Crystal record: Au2Al2SSe3 (C2)

This crystal was derived from Cu2Al2SSe3 (C2) by replacing Cu by Au.

Structure relaxed by HSE06 in our DFT code. Relaxed separately: r2SCAN (our DFT code) and the machine-learned potential PET-OMAD-S+D3(BJ).

Computing times, on virtual CPUs of a shared AMD EPYC server
Method | k-points | One run
HSE06 (our DFT code) | 5×5×5 | 98 s on 4 CPUs
r2SCAN (our DFT code) | 5×5×5 | 72 s on 1 CPU
rSCAN (GPAW) | 5×5×5 | not given
mTASK (VASP) | 5×5×5 | not given
r2SCAN50 (our DFT code) | 3×3×3 | 2.4 min on 1 CPU
PET-OMAD-S+D3(BJ) | n/a | under 1 s on 1 CPU
One run is the wall time to compute the 8-atom cell from scratch, at fixed geometry with those k-points, plus any analysis of its bands, orbitals and charges, which differs between methods. Semilocal runs correct the energies, forces and stresses of r2SCAN50 (our DFT code) for a coarse k-mesh, and a single run's time leaves them out.

An atom moved by 0.9 Å as the cell relaxed, so its bonds may not be those that it was built with. The formation energy's elemental references include the S8 molecule.

Property | HSE06 | r2SCAN | PET-OMAD-S+D3(BJ)
Band gap (eV) | 2.74 | 2.28 | n/a
Formation energy (eV/atom) | −0.638 | −0.637 | −0.449
Volume per atom (Å³) | 23.80 | 23.64 | 21.14
Bulk modulus (GPa) | n/a | n/a | 53

In HSE06 the gap is indirect. r2SCAN50 typically makes a semiconductor's gap 2.2 eV too wide. The hybrid r2SCAN50 in our DFT code disagrees on the band gap, giving 5.04 eV. Local-orbital LDA in the program SIESTA disagrees on the band gap, giving 1.47 eV.

At 0 K, HSE06 finds no imaginary vibration at the zone centre, though local-orbital LDA in the program SIESTA finds a vibration that is very soft or unstable.

data_Au2Al2SSe3
_symmetry_space_group_name_H-M 'C2'
_symmetry_Int_Tables_number 5
_cell_length_a 12.07
_cell_length_b 6.008
_cell_length_c 6.037
_cell_angle_alpha 90
_cell_angle_beta 119.57
_cell_angle_gamma 90
loop_
_atom_site_label
_atom_site_fract_x
_atom_site_fract_y
_atom_site_fract_z
Al1 0.3759 0.0106 0.1074
S1 0 0.6872 0.5
Au1 0.3677 0.4993 0.4441
Se1 0 0.28 0
Se2 0.2283 0.8062 0.1998